Relaxed structures from a DFT study of interstitial Ta in AlAs (F-43m)

They can include metastable forms and reference structures, such as a clean host or a free molecule. Learned potentials proposed many of the starting structures, and made any amorphous part.

A periodic cell (Al64As64Ta, charge +2, net moment 3 μB), relaxed in r2SCAN:
129
Lattice="-11.3574 0 11.3574 0 11.3574 11.3574 -11.3574 11.3574 0" pbc="T T T"
Al -0.014 0.01 0.014
Al -2.825 2.822 0.014
Al -5.656 5.652 0.005
Al -8.544 8.54 0.006
Al -2.825 0.01 2.826
Al -5.668 2.838 2.843
Al -0.014 2.822 2.826
Al -8.514 5.68 2.845
Al -2.842 5.663 2.844
Al -11.355 8.524 2.843
Al -5.683 8.511 2.845
Al -8.53 11.35 2.843
As -4.265 4.262 4.266
As -7.098 7.096 4.26
As -9.932 9.929 4.265
As -12.777 12.775 4.263
Al -5.654 0.003 5.655
Al -8.515 2.842 5.682
Al -2.842 2.838 5.669
Al -11.353 5.68 5.683
Al -5.683 5.68 5.684
Al -0.004 5.651 5.656
Al -14.192 8.54 5.653
Al -8.514 8.51 5.684
Al -2.844 8.511 5.683
Al -5.683 11.35 5.684
Al -11.354 11.35 5.668
Al -8.543 14.19 5.654
As -7.098 4.257 7.099
As -9.938 7.096 7.099
As -4.259 7.097 7.098
As -12.777 9.93 7.096
As -7.098 9.935 7.099
As -15.621 12.776 7.098
As -9.932 12.774 7.095
As -12.778 15.619 7.096
Al -8.542 0.003 8.542
Al -11.354 2.838 8.529
Al -5.682 2.842 8.515
Al -14.193 5.651 8.541
Al -8.513 5.679 8.514
Al -2.844 5.68 8.515
Al -11.353 8.511 8.515
Al -5.682 8.51 8.514
Al -0.005 8.54 8.544
Al -8.513 11.35 8.514
Al -14.168 11.381 8.496
Al -2.842 11.35 8.53
Al -11.384 14.165 8.493
Al -5.654 14.19 8.543
Al -16.91 8.642 8.645
Al -8.644 16.907 8.645
As -9.932 4.262 9.932
As -12.777 7.093 9.933
As -7.099 7.097 9.938
As -9.931 9.93 9.93
As -4.264 9.929 9.933
As -18.457 12.775 9.934
As -12.777 12.776 9.946
As -7.094 12.774 9.933
As -15.622 15.621 9.932
As -12.777 18.456 9.933
As -15.539 10.009 10.016
As -10.011 15.536 10.013
Al -11.347 11.345 11.346
Al -14.206 14.204 11.349
Al -8.528 2.838 11.355
Al -11.354 5.663 11.354
Al -5.682 5.679 11.353
Al -14.168 8.489 11.387
Al -8.514 8.511 11.352
Al -2.841 8.524 11.355
Al -17.059 11.382 11.387
Al -5.667 11.35 11.355
Al -8.492 14.165 11.385
Al -11.384 17.056 11.385
As -12.777 4.261 12.777
As -15.621 7.093 12.778
As -9.933 7.094 12.777
As -18.459 9.93 12.779
As -12.777 9.946 12.777
As -7.096 9.93 12.776
As -21.292 12.775 12.777
As -15.608 12.776 12.778
As -9.947 12.776 12.777
As -4.263 12.775 12.777
As -18.458 15.619 12.776
As -12.777 15.607 12.777
As -7.096 15.619 12.778
As -15.621 18.456 12.777
As -9.933 18.456 12.779
As -12.777 21.29 12.777
Al -8.541 5.651 14.192
Al -11.387 8.49 14.168
Al -5.652 8.54 14.192
Al -14.208 11.345 14.208
Al -8.495 11.382 14.168
Al -17.061 14.165 14.17
Al -11.348 14.205 14.207
Al -14.17 17.056 14.171
As -10.015 10.011 15.538
As -15.543 15.537 15.543
As -12.777 7.093 15.622
As -15.624 9.93 15.624
As -18.46 12.774 15.622
As -12.778 12.776 15.608
As -7.097 12.776 15.621
As -21.308 15.604 15.604
As -9.932 15.622 15.623
As -18.453 18.454 15.631
As -12.777 18.456 15.622
As -15.605 21.306 15.605
Al -8.645 8.642 16.909
Al -16.91 16.907 16.91
Al -11.386 11.382 17.059
Al -14.17 14.165 17.062
As -12.778 9.93 18.459
As -15.622 12.774 18.46
As -9.933 12.776 18.457
As -18.456 15.63 18.456
As -12.777 15.619 18.459
As -21.28 18.454 18.459
Ta -18.456 18.457 18.455
As -15.632 18.455 18.453
As -18.456 21.279 18.456
As -12.777 12.775 21.292
As -15.604 15.604 21.308
As -18.46 18.455 21.281
As -21.306 21.306 21.307

A periodic cell (Al27As27Ta, charge +3, net moment 2 μB), relaxed in HSE06:
55
Lattice="-8.5181 0 8.5181 0 8.5181 8.5181 -8.5181 8.5181 0" pbc="T T T"
Al -2.802 2.796 0.026
Al -5.71 5.694 0.026
Al -8.505 8.511 0.015
Al -8.491 5.695 2.812
Al -11.317 8.507 2.825
Al -5.697 8.516 2.827
Al -8.524 11.312 2.827
Al -5.657 2.833 2.863
Al -2.841 5.658 2.864
As -4.248 4.248 4.272
As -7.072 7.081 4.269
As -9.94 9.931 4.276
Al -8.525 8.482 5.628
Al -8.489 2.794 5.719
Al -5.654 5.659 5.681
Al -14.214 8.506 5.719
Al -2.798 8.517 5.719
Al -11.357 11.351 5.682
Al -8.522 14.213 5.733
Al -11.226 5.782 5.8
Al -5.879 11.261 5.891
As -7.073 4.25 7.098
As -4.24 7.081 7.096
As -12.766 9.932 7.097
As -9.933 12.754 7.106
As -9.861 7.132 7.183
As -7.174 9.798 7.202
Al -8.508 5.593 8.531
Al -11.417 8.483 8.514
Al -5.597 8.483 8.549
Al -14.211 11.314 8.517
Al -8.508 11.38 8.532
Al -11.303 14.213 8.519
As -7.158 7.136 9.878
As -9.843 9.8 9.864
As -15.613 9.932 9.944
As -9.916 15.616 9.943
As -9.941 4.249 9.964
As -12.774 7.08 9.967
As -4.248 9.933 9.965
As -12.745 12.756 9.97
As -7.082 12.753 9.957
Al -11.138 11.265 11.171
Al -5.788 5.782 11.257
Al -8.491 8.483 11.436
As -9.942 7.081 12.795
As -7.074 9.931 12.787
As -12.766 10.019 12.792
Ta -12.767 12.707 12.791
As -15.593 12.755 12.809
As -9.938 12.757 12.773
As -12.766 15.568 12.789
As -9.917 9.931 15.638
As -12.788 12.755 15.608
As -15.614 15.615 15.637

A periodic cell (Al27As27Ta, charge +2, net moment 3 μB), relaxed in HSE06:
55
Lattice="-8.5181 0 8.5181 0 8.5181 8.5181 -8.5181 8.5181 0" pbc="T T T"
Al -2.811 2.8 0.014
Al -5.693 5.682 0.015
Al -8.507 8.502 0.013
Al -8.507 5.682 2.828
Al -11.324 8.501 2.833
Al -5.69 8.499 2.831
Al -8.506 11.318 2.837
Al -5.662 2.83 2.859
Al -2.835 5.656 2.86
As -4.248 4.245 4.273
As -7.081 7.075 4.268
As -9.934 9.93 4.272
Al -8.507 8.499 5.642
Al -8.508 2.8 5.708
Al -5.661 5.656 5.685
Al -14.206 8.501 5.713
Al -2.807 8.499 5.713
Al -11.351 11.347 5.686
Al -8.507 14.199 5.718
Al -11.225 5.788 5.815
Al -5.789 11.218 5.814
As -7.078 4.238 7.102
As -4.243 7.074 7.104
As -12.767 9.93 7.103
As -9.932 12.763 7.105
As -9.853 7.15 7.186
As -7.151 9.851 7.178
Al -8.507 5.601 8.531
Al -11.398 8.499 8.531
Al -5.614 8.499 8.532
Al -14.203 11.317 8.53
Al -8.507 11.383 8.532
Al -11.32 14.199 8.531
As -7.163 7.153 9.875
As -15.611 9.919 9.945
As -9.862 9.851 9.887
As -9.921 15.61 9.945
As -9.936 4.238 9.961
As -12.771 7.075 9.958
As -4.246 9.93 9.961
As -12.759 12.763 9.967
As -7.082 12.763 9.957
Al -5.791 5.788 11.246
Al -11.226 11.218 11.248
Al -8.507 8.499 11.423
As -9.933 7.074 12.795
As -12.767 9.941 12.789
As -7.079 9.93 12.792
As -15.587 12.763 12.798
Ta -12.768 12.772 12.788
As -9.947 12.764 12.782
As -12.766 15.588 12.791
As -9.922 9.92 15.635
As -12.774 12.765 15.612
As -15.612 15.61 15.636

A periodic cell (Al27As27Ta, charge +1, net moment 2 μB), relaxed in HSE06:
55
Lattice="-8.5181 0 8.5181 0 8.5181 8.5181 -8.5181 8.5181 0" pbc="T T T"
Al -0.018 2.812 2.829
Al -2.86 5.664 2.837
As -7.105 7.078 4.234
As -9.957 9.922 4.25
As -4.271 4.241 4.25
Al -8.525 8.495 5.629
Al -2.852 2.822 5.669
Al -5.684 5.664 5.661
Al -8.536 14.191 5.705
Al -11.257 5.777 5.783
Al -5.845 11.265 5.769
As -7.102 4.238 7.072
As -4.252 7.076 7.077
As -12.791 9.922 7.081
As -9.947 12.752 7.091
As -9.873 7.134 7.165
As -7.148 9.84 7.155
Al -5.692 2.813 8.504
Al -8.515 5.607 8.524
Al -11.41 8.494 8.511
Al -5.633 8.478 8.523
Al -0.009 8.519 8.511
Al -2.849 11.334 8.499
Al -8.524 11.356 8.51
Al -11.333 14.189 8.505
Al -5.717 14.188 8.497
As -9.966 4.238 9.938
As -12.805 7.078 9.934
As -7.14 7.11 9.896
As -9.879 9.838 9.883
As -15.63 9.94 9.927
As -4.262 9.928 9.938
As -12.756 12.765 9.899
As -7.11 12.762 9.93
As -9.941 15.618 9.917
Al -11.263 11.255 11.195
Al -5.774 5.715 11.272
Al -14.219 8.524 11.339
Al -8.543 14.187 11.324
Al -11.353 17.009 11.341
Al -8.514 8.476 11.402
Al -5.689 11.342 11.35
As -9.961 7.077 12.784
As -7.102 9.929 12.775
As -12.786 9.973 12.766
As -15.667 12.769 12.796
Ta -12.802 12.781 12.756
As -9.985 12.766 12.756
As -12.767 15.603 12.788
Al -11.361 8.522 14.194
Al -8.541 11.334 14.188
Al -14.218 17.009 14.201
As -9.948 9.932 15.609
As -12.798 12.769 15.577
As -15.64 15.619 15.615

A periodic cell (Al27As27Ta, net moment 1 μB), relaxed in HSE06:
55
Lattice="-8.5181 0 8.5181 0 8.5181 8.5181 -8.5181 8.5181 0" pbc="T T T"
Al -2.857 5.668 2.834
Al -8.519 11.341 2.847
As -7.102 7.077 4.227
As -9.951 9.925 4.25
As -4.27 4.24 4.25
Al -8.542 8.47 5.631
Al -11.307 5.735 5.716
Al -5.684 5.668 5.666
Al -11.365 11.34 5.675
Al -8.518 14.178 5.702
Al -5.831 11.282 5.801
As -7.095 4.231 7.077
As -9.917 7.086 7.125
As -4.242 7.075 7.082
As -7.157 9.823 7.144
As -12.794 9.927 7.087
As -9.941 12.754 7.098
Al -8.527 5.608 8.512
Al -11.413 8.471 8.497
Al -5.641 8.47 8.526
Al -14.192 11.344 8.523
Al -8.528 11.335 8.512
Al -2.865 11.348 8.495
Al -11.332 14.177 8.524
Al -5.726 14.181 8.494
As -9.962 4.23 9.943
As -12.816 7.077 9.936
As -7.139 7.088 9.898
As -9.899 9.823 9.881
As -15.628 9.945 9.93
As -4.26 9.928 9.934
As -12.75 12.766 9.922
As -7.117 12.757 9.921
As -9.938 15.63 9.918
Al -11.228 11.285 11.22
Al -5.748 5.729 11.303
Al -5.693 11.341 11.344
Al -8.54 14.183 11.315
Al -11.358 17.016 11.348
Al -14.207 8.539 11.354
Al -8.514 8.47 11.392
As -9.935 12.77 12.728
As -9.957 7.075 12.792
As -7.105 9.926 12.773
As -12.791 9.997 12.767
As -15.641 12.764 12.804
Ta -12.789 12.78 12.767
As -12.789 15.646 12.766
Al -11.372 8.538 14.181
Al -5.695 8.498 14.193
Al -8.538 11.345 14.172
As -9.952 9.947 15.602
As -12.832 12.768 15.611
As -15.64 15.63 15.615
Al -8.531 8.531 17.025

A periodic cell (Al27As27Ta, charge -1), relaxed in HSE06:
55
Lattice="-8.5181 0 8.5181 0 8.5181 8.5181 -8.5181 8.5181 0" pbc="T T T"
Al -2.84 5.681 2.841
Al -8.492 11.358 2.87
As -7.098 7.09 4.238
As -4.259 4.253 4.262
As -9.938 9.937 4.256
Al -11.307 5.75 5.736
Al -5.68 5.681 5.68
Al -8.517 8.498 5.651
Al -11.35 11.351 5.689
Al -8.495 14.184 5.698
Al -5.752 11.282 5.754
As -7.087 4.233 7.09
As -9.903 7.113 7.136
As -4.234 7.087 7.098
As -12.783 9.937 7.099
As -7.127 9.882 7.137
As -9.932 12.78 7.105
Al -8.523 0.022 8.515
Al -8.515 5.628 8.524
Al -11.388 8.498 8.521
Al -5.641 8.498 8.525
Al -14.17 11.357 8.544
Al -8.516 11.368 8.523
Al -2.866 11.364 8.496
Al -11.338 14.184 8.542
Al -5.698 14.191 8.499
As -12.802 7.089 9.942
As -7.126 7.113 9.912
As -15.617 9.948 9.94
As -9.901 9.882 9.912
As -4.248 9.939 9.946
As -12.758 12.799 9.929
As -7.104 12.785 9.936
As -9.93 15.641 9.928
As -9.947 4.233 9.952
Al -5.724 5.745 11.311
Al -11.286 11.283 11.284
Al -8.542 14.19 11.342
Al -14.195 8.535 11.362
Al -8.513 8.497 11.397
Al -5.686 11.353 11.352
Al -11.356 17.017 11.367
As -9.939 7.087 12.803
As -12.785 9.93 12.771
As -7.094 9.939 12.79
As -15.622 12.799 12.798
Ta -12.779 12.794 12.778
As -9.935 12.807 12.753
As -12.777 15.645 12.78
Al -11.367 8.535 14.188
Al -8.544 11.365 14.17
Al -14.191 17.018 14.199
As -9.948 9.954 15.608
As -12.804 12.806 15.627
As -15.629 15.641 15.626

A periodic cell (Al27As27Ta, charge +5), relaxed in HSE06:
55
Lattice="-8.5181 0 8.5181 0 8.5181 8.5181 -8.5181 8.5181 0" pbc="T T T"
Al -0.148 0.122 0.129
Al -2.723 2.694 0.12
Al -5.682 5.678 0.221
Al -2.714 0.122 2.697
Al -0.141 2.693 2.703
Al -5.676 2.855 2.861
Al -2.881 5.646 2.862
Al -8.491 5.668 2.87
Al -5.699 8.466 2.871
As -4.279 4.254 4.261
As -7.093 7.068 4.27
As -9.941 9.921 4.32
Al -5.694 0.227 5.668
Al -8.502 2.856 5.682
Al -2.879 2.855 5.661
Al -11.143 5.677 5.679
Al -5.689 5.652 5.673
Al -0.243 5.68 5.659
Al -8.491 8.466 5.666
Al -2.889 8.468 5.68
Al -5.691 11.125 5.67
As -7.102 4.254 7.081
As -9.92 7.127 7.137
As -4.286 7.069 7.075
As -7.139 9.903 7.123
As -12.751 9.956 7.132
As -9.972 12.737 7.118
Al -5.704 2.855 8.482
Al -8.502 5.645 8.479
Al -2.886 5.671 8.475
Al -11.353 8.525 8.528
Al -5.679 8.469 8.473
Al -8.533 11.344 8.514
As -9.951 4.301 9.93
As -7.16 7.132 9.895
As -15.563 9.92 9.938
As -4.333 9.922 9.925
As -9.955 9.956 9.925
As -12.764 12.738 9.905
As -9.947 15.529 9.933
As -12.744 7.128 9.962
As -7.135 12.736 9.954
Al -5.703 5.68 11.118
Al -8.553 8.53 11.325
Al -11.368 11.344 11.344
As -9.983 7.132 12.719
As -12.758 9.902 12.738
As -7.155 9.958 12.723
As -9.928 12.736 12.742
As -15.641 12.745 12.76
As -12.776 15.607 12.759
Ta -14.208 14.179 14.19
As -9.956 9.922 15.543
As -12.775 12.744 15.621
As -15.64 15.607 15.62

A periodic cell (Al27As27Ta, charge +4, net moment 1 μB), relaxed in HSE06:
55
Lattice="-8.5181 0 8.5181 0 8.5181 8.5181 -8.5181 8.5181 0" pbc="T T T"
Al -0.135 0.11 0.109
Al -2.758 2.752 0.09
Al -5.695 5.69 0.2
Al -2.737 0.109 2.708
Al -0.119 2.74 2.723
Al -5.677 2.844 2.861
Al -8.499 5.661 2.863
Al -2.875 5.651 2.861
Al -5.699 8.475 2.861
As -4.28 4.254 4.261
As -7.1 7.073 4.263
As -9.941 9.928 4.301
Al -5.701 0.149 5.663
Al -8.503 2.844 5.683
Al -2.878 2.846 5.66
Al -11.164 5.689 5.667
Al -5.692 5.658 5.67
Al -0.198 5.695 5.666
Al -8.501 8.476 5.664
Al -2.876 8.477 5.682
Al -5.689 11.135 5.673
As -7.103 4.254 7.08
As -9.922 7.124 7.133
As -4.282 7.074 7.077
As -12.771 9.943 7.11
As -7.139 9.898 7.123
As -9.97 12.743 7.104
Al -5.704 2.847 8.482
Al -8.502 5.651 8.485
Al -2.882 5.665 8.479
Al -11.363 8.525 8.518
Al -5.678 8.476 8.483
Al -8.536 11.346 8.511
As -9.951 4.305 9.929
As -7.152 7.129 9.902
As -15.579 9.928 9.938
As -4.321 9.933 9.919
As -9.958 9.951 9.921
As -12.775 12.742 9.909
As -9.949 15.54 9.931
As -12.747 7.124 9.96
As -7.129 12.732 9.954
Al -5.698 5.695 11.158
Al -8.551 8.531 11.329
Al -11.369 11.345 11.343
As -9.975 7.127 12.729
As -12.757 9.898 12.741
As -7.141 9.943 12.738
As -9.927 12.732 12.749
As -12.724 15.591 12.738
As -15.628 12.703 12.77
Ta -14.214 14.189 14.183
As -9.962 9.935 15.561
As -12.781 12.732 15.614
As -15.66 15.591 15.675

A periodic cell (Al27As27Ta, charge +3, net moment 2 μB), relaxed in DD-RSH-CAM:
55
Lattice="-8.5181 0 8.5181 0 8.5181 8.5181 -8.5181 8.5181 0" pbc="T T T"
Al -2.802 2.797 0.026
Al -5.709 5.693 0.025
Al -8.505 8.511 0.015
Al -8.491 5.694 2.813
Al -11.317 8.506 2.826
Al -5.696 8.516 2.828
Al -8.523 11.313 2.828
Al -5.657 2.833 2.863
Al -2.841 5.659 2.864
As -4.248 4.249 4.272
As -7.072 7.081 4.269
As -9.94 9.932 4.275
Al -8.525 8.482 5.627
Al -8.49 2.795 5.718
Al -5.655 5.659 5.681
Al -14.214 8.506 5.718
Al -2.799 8.518 5.718
Al -11.357 11.351 5.682
Al -8.521 14.212 5.732
Al -11.226 5.783 5.801
Al -5.878 11.259 5.891
As -7.073 4.25 7.098
As -4.24 7.081 7.096
As -12.766 9.933 7.097
As -9.933 12.754 7.105
As -9.86 7.133 7.184
As -7.175 9.797 7.203
Al -8.508 5.592 8.531
Al -11.418 8.483 8.514
Al -5.596 8.483 8.549
Al -14.211 11.315 8.517
Al -8.508 11.38 8.532
Al -11.304 14.212 8.52
As -7.16 7.138 9.876
As -9.842 9.798 9.863
As -15.612 9.932 9.944
As -9.916 15.616 9.944
As -9.941 4.249 9.964
As -12.774 7.08 9.967
As -4.248 9.933 9.965
As -12.746 12.756 9.969
As -7.081 12.753 9.957
Al -11.139 11.264 11.171
Al -5.788 5.783 11.256
Al -8.491 8.483 11.437
As -9.943 7.081 12.795
As -7.074 9.931 12.787
As -12.766 10.017 12.792
Ta -12.768 12.708 12.791
As -15.593 12.755 12.808
As -9.939 12.757 12.773
As -12.766 15.569 12.789
As -9.917 9.931 15.638
As -12.787 12.756 15.608
As -15.614 15.615 15.637

A periodic cell (Al27As27Ta, charge +2, net moment 3 μB), relaxed in DD-RSH-CAM:
55
Lattice="-8.5181 0 8.5181 0 8.5181 8.5181 -8.5181 8.5181 0" pbc="T T T"
Al -2.812 2.801 0.014
Al -5.693 5.681 0.014
Al -8.507 8.502 0.013
Al -8.507 5.681 2.828
Al -11.325 8.501 2.833
Al -5.69 8.499 2.831
Al -8.506 11.318 2.837
Al -5.662 2.829 2.859
Al -2.835 5.656 2.86
As -4.248 4.245 4.273
As -7.081 7.075 4.268
As -9.935 9.93 4.272
Al -8.507 8.499 5.642
Al -8.508 2.801 5.708
Al -5.661 5.656 5.685
Al -14.206 8.501 5.713
Al -2.807 8.499 5.713
Al -11.351 11.347 5.686
Al -8.506 14.198 5.717
Al -11.224 5.788 5.815
Al -5.789 11.218 5.814
As -7.078 4.238 7.101
As -4.243 7.074 7.104
As -12.767 9.93 7.102
As -9.932 12.763 7.105
As -9.852 7.151 7.187
As -7.151 9.85 7.178
Al -8.507 5.6 8.531
Al -11.398 8.499 8.531
Al -5.614 8.499 8.532
Al -14.202 11.318 8.531
Al -8.507 11.383 8.532
Al -11.321 14.198 8.531
As -7.164 7.154 9.873
As -15.611 9.919 9.945
As -9.861 9.85 9.886
As -9.921 15.61 9.945
As -9.936 4.239 9.961
As -12.771 7.075 9.958
As -4.246 9.931 9.961
As -12.759 12.763 9.967
As -7.082 12.763 9.958
Al -5.791 5.789 11.246
Al -11.226 11.218 11.248
Al -8.507 8.499 11.423
As -9.933 7.074 12.795
As -12.767 9.941 12.789
As -7.079 9.931 12.792
As -15.587 12.763 12.797
Ta -12.768 12.773 12.788
As -9.947 12.764 12.782
As -12.766 15.588 12.791
As -9.922 9.92 15.635
As -12.774 12.764 15.612
As -15.611 15.61 15.636

A periodic cell (Al27As27Ta, charge +1, net moment 2 μB), relaxed in DD-RSH-CAM:
55
Lattice="-8.5181 0 8.5181 0 8.5181 8.5181 -8.5181 8.5181 0" pbc="T T T"
Al -0.018 2.812 2.829
Al -2.86 5.664 2.837
As -7.105 7.078 4.234
As -9.957 9.922 4.25
As -4.271 4.241 4.25
Al -8.525 8.495 5.629
Al -2.852 2.822 5.669
Al -5.684 5.664 5.661
Al -8.535 14.19 5.704
Al -11.257 5.779 5.783
Al -5.845 11.262 5.768
As -7.101 4.238 7.072
As -4.252 7.076 7.077
As -12.791 9.923 7.081
As -9.947 12.752 7.091
As -9.872 7.135 7.166
As -7.149 9.839 7.156
Al -5.692 2.814 8.505
Al -8.515 5.607 8.524
Al -11.411 8.494 8.511
Al -5.632 8.478 8.523
Al -0.009 8.519 8.512
Al -2.85 11.334 8.499
Al -8.524 11.356 8.51
Al -11.334 14.188 8.505
Al -5.716 14.188 8.496
As -9.966 4.238 9.938
As -12.805 7.078 9.934
As -7.141 7.111 9.895
As -9.878 9.837 9.882
As -15.63 9.94 9.927
As -4.262 9.929 9.938
As -12.757 12.766 9.901
As -7.109 12.762 9.93
As -9.941 15.618 9.917
Al -11.264 11.252 11.195
Al -5.774 5.718 11.272
Al -14.218 8.524 11.34
Al -5.689 11.342 11.35
Al -8.544 14.187 11.325
Al -11.354 17.009 11.341
Al -8.514 8.476 11.403
As -9.961 7.077 12.784
As -7.102 9.93 12.775
As -12.786 9.973 12.766
As -15.664 12.77 12.795
Ta -12.802 12.781 12.756
As -9.986 12.765 12.757
As -12.767 15.604 12.788
Al -11.361 8.522 14.194
Al -8.542 11.334 14.187
Al -14.218 17.009 14.2
As -9.948 9.932 15.609
As -12.798 12.768 15.575
As -15.64 15.619 15.615

A periodic cell (Al27As27Ta, net moment 1 μB), relaxed in DD-RSH-CAM:
55
Lattice="-8.5181 0 8.5181 0 8.5181 8.5181 -8.5181 8.5181 0" pbc="T T T"
Al -2.857 5.668 2.834
Al -8.518 11.342 2.848
As -7.102 7.077 4.227
As -9.951 9.926 4.25
As -4.27 4.24 4.25
Al -8.542 8.47 5.631
Al -11.307 5.736 5.718
Al -5.684 5.668 5.666
Al -11.365 11.34 5.675
Al -8.517 14.177 5.702
Al -5.83 11.28 5.801
As -7.095 4.231 7.077
As -9.916 7.087 7.126
As -4.242 7.075 7.082
As -7.157 9.822 7.144
As -12.794 9.927 7.087
As -9.941 12.754 7.098
Al -8.527 5.607 8.512
Al -11.413 8.471 8.497
Al -5.641 8.47 8.526
Al -14.192 11.345 8.524
Al -8.528 11.335 8.511
Al -2.865 11.348 8.494
Al -11.333 14.177 8.525
Al -5.726 14.18 8.493
As -9.962 4.231 9.943
As -12.816 7.076 9.936
As -7.14 7.09 9.897
As -9.899 9.823 9.881
As -15.628 9.945 9.93
As -4.26 9.928 9.934
As -12.751 12.766 9.925
As -7.117 12.757 9.921
As -9.938 15.631 9.918
Al -11.228 11.283 11.22
Al -5.749 5.73 11.301
Al -5.693 11.341 11.344
Al -8.541 14.182 11.316
Al -11.359 17.015 11.348
Al -14.207 8.538 11.354
Al -8.514 8.47 11.393
As -9.938 12.77 12.729
As -9.957 7.075 12.792
As -7.105 9.927 12.773
As -12.791 9.998 12.767
As -15.637 12.765 12.803
Ta -12.789 12.781 12.767
As -12.789 15.643 12.766
Al -11.372 8.537 14.181
Al -5.695 8.497 14.193
Al -8.539 11.346 14.172
As -9.952 9.947 15.602
As -12.83 12.768 15.609
As -15.64 15.63 15.615
Al -8.531 8.531 17.025

A periodic cell (Al27As27Ta, charge -1), relaxed in DD-RSH-CAM:
55
Lattice="-8.5181 0 8.5181 0 8.5181 8.5181 -8.5181 8.5181 0" pbc="T T T"
Al -2.84 5.681 2.841
Al -8.491 11.358 2.87
As -7.098 7.09 4.237
As -4.259 4.254 4.262
As -9.939 9.937 4.256
Al -8.517 8.499 5.65
Al -5.68 5.681 5.681
Al -11.305 5.751 5.738
Al -11.35 11.351 5.689
Al -8.494 14.183 5.697
Al -5.752 11.281 5.755
As -7.087 4.233 7.09
As -9.901 7.114 7.137
As -4.234 7.087 7.098
As -12.783 9.937 7.099
As -7.127 9.882 7.137
As -9.932 12.78 7.105
Al -8.523 0.022 8.515
Al -8.515 5.627 8.524
Al -11.389 8.498 8.521
Al -5.64 8.498 8.525
Al -14.17 11.357 8.545
Al -8.516 11.368 8.523
Al -11.339 14.184 8.543
Al -5.698 14.191 8.498
As -12.802 7.089 9.942
As -7.128 7.115 9.91
As -15.617 9.948 9.94
As -9.901 9.881 9.911
As -4.247 9.939 9.946
As -12.759 12.799 9.933
As -7.104 12.785 9.936
As -9.93 15.641 9.928
As -9.947 4.233 9.953
Al -5.727 5.747 11.309
Al -11.285 11.282 11.283
Al -8.543 14.19 11.343
Al -14.195 8.535 11.363
Al -8.513 8.498 11.398
Al -5.686 11.353 11.352
Al -11.357 17.016 11.367
As -9.939 7.087 12.803
As -12.785 9.934 12.771
As -7.094 9.939 12.791
As -15.618 12.799 12.797
Ta -12.779 12.795 12.778
As -9.939 12.807 12.754
As -12.777 15.641 12.78
Al -11.368 8.535 14.187
Al -8.545 11.365 14.17
Al -14.19 17.016 14.199
As -9.948 9.953 15.608
As -12.803 12.806 15.623
As -15.629 15.641 15.626
Al -11.384 11.364 17.014

A periodic cell (Al27As27Ta, charge +5), relaxed in DD-RSH-CAM:
55
Lattice="-8.5181 0 8.5181 0 8.5181 8.5181 -8.5181 8.5181 0" pbc="T T T"
Al -0.139 0.113 0.12
Al -2.731 2.703 0.113
Al -5.682 5.677 0.219
Al -2.723 0.113 2.706
Al -0.133 2.702 2.711
Al -5.675 2.853 2.858
Al -2.88 5.645 2.86
Al -8.493 5.669 2.869
Al -5.7 8.468 2.87
As -4.278 4.252 4.261
As -7.095 7.069 4.268
As -9.94 9.92 4.315
Al -5.694 0.225 5.668
Al -8.505 2.854 5.683
Al -2.877 2.853 5.66
Al -11.145 5.677 5.679
Al -5.689 5.652 5.673
Al -0.241 5.68 5.659
Al -8.492 8.467 5.665
Al -2.887 8.47 5.68
Al -5.691 11.127 5.67
As -7.103 4.252 7.082
As -9.92 7.128 7.137
As -4.284 7.071 7.076
As -7.14 9.902 7.123
As -12.75 9.957 7.131
As -9.973 12.737 7.118
Al -5.705 2.853 8.484
Al -8.503 5.645 8.481
Al -2.885 5.671 8.477
Al -11.352 8.526 8.529
Al -5.679 8.47 8.474
Al -8.534 11.343 8.515
As -9.95 4.297 9.93
As -7.16 7.133 9.894
As -15.569 9.92 9.939
As -4.328 9.922 9.923
As -9.954 9.956 9.925
As -12.764 12.737 9.905
As -9.948 15.535 9.932
As -12.744 7.129 9.962
As -7.136 12.736 9.954
Al -5.704 5.68 11.12
Al -8.554 8.531 11.325
Al -11.367 11.343 11.344
As -9.983 7.132 12.719
As -12.758 9.902 12.738
As -7.155 9.96 12.723
As -9.927 12.736 12.741
As -15.635 12.75 12.765
As -12.782 15.601 12.765
Ta -14.208 14.179 14.19
As -9.958 9.922 15.549
As -12.78 12.749 15.616
As -15.634 15.601 15.614

A periodic cell (Al27As27Ta, charge +4, net moment 1 μB), relaxed in DD-RSH-CAM:
55
Lattice="-8.5181 0 8.5181 0 8.5181 8.5181 -8.5181 8.5181 0" pbc="T T T"
Al -0.135 0.11 0.108
Al -2.758 2.752 0.09
Al -5.694 5.689 0.196
Al -2.737 0.109 2.708
Al -0.119 2.74 2.722
Al -5.677 2.844 2.861
Al -8.498 5.66 2.864
Al -2.875 5.651 2.861
Al -5.698 8.475 2.862
As -4.28 4.254 4.261
As -7.1 7.073 4.263
As -9.941 9.928 4.302
Al -5.701 0.147 5.664
Al -8.503 2.843 5.683
Al -2.878 2.846 5.66
Al -11.167 5.687 5.668
Al -5.692 5.658 5.67
Al -0.196 5.694 5.666
Al -8.501 8.475 5.665
Al -2.876 8.476 5.682
Al -5.689 11.139 5.673
As -7.103 4.254 7.08
As -9.922 7.124 7.133
As -4.282 7.074 7.077
As -12.77 9.943 7.11
As -7.138 9.899 7.122
As -9.97 12.743 7.104
Al -5.704 2.847 8.482
Al -8.502 5.651 8.485
Al -2.882 5.665 8.479
Al -11.362 8.525 8.518
Al -5.679 8.476 8.483
Al -8.535 11.346 8.51
As -9.951 4.306 9.929
As -7.153 7.129 9.903
As -15.577 9.928 9.938
As -4.322 9.934 9.919
As -9.958 9.952 9.921
As -12.776 12.742 9.909
As -9.949 15.538 9.931
As -12.747 7.124 9.96
As -7.129 12.732 9.953
Al -5.699 5.694 11.161
Al -8.551 8.531 11.329
Al -11.37 11.345 11.344
As -9.974 7.128 12.729
As -12.758 9.899 12.741
As -7.141 9.942 12.738
As -9.928 12.732 12.749
As -12.722 15.593 12.736
As -15.631 12.7 12.767
Ta -14.214 14.189 14.183
As -9.963 9.936 15.56
As -12.778 12.73 15.617
As -15.662 15.594 15.677
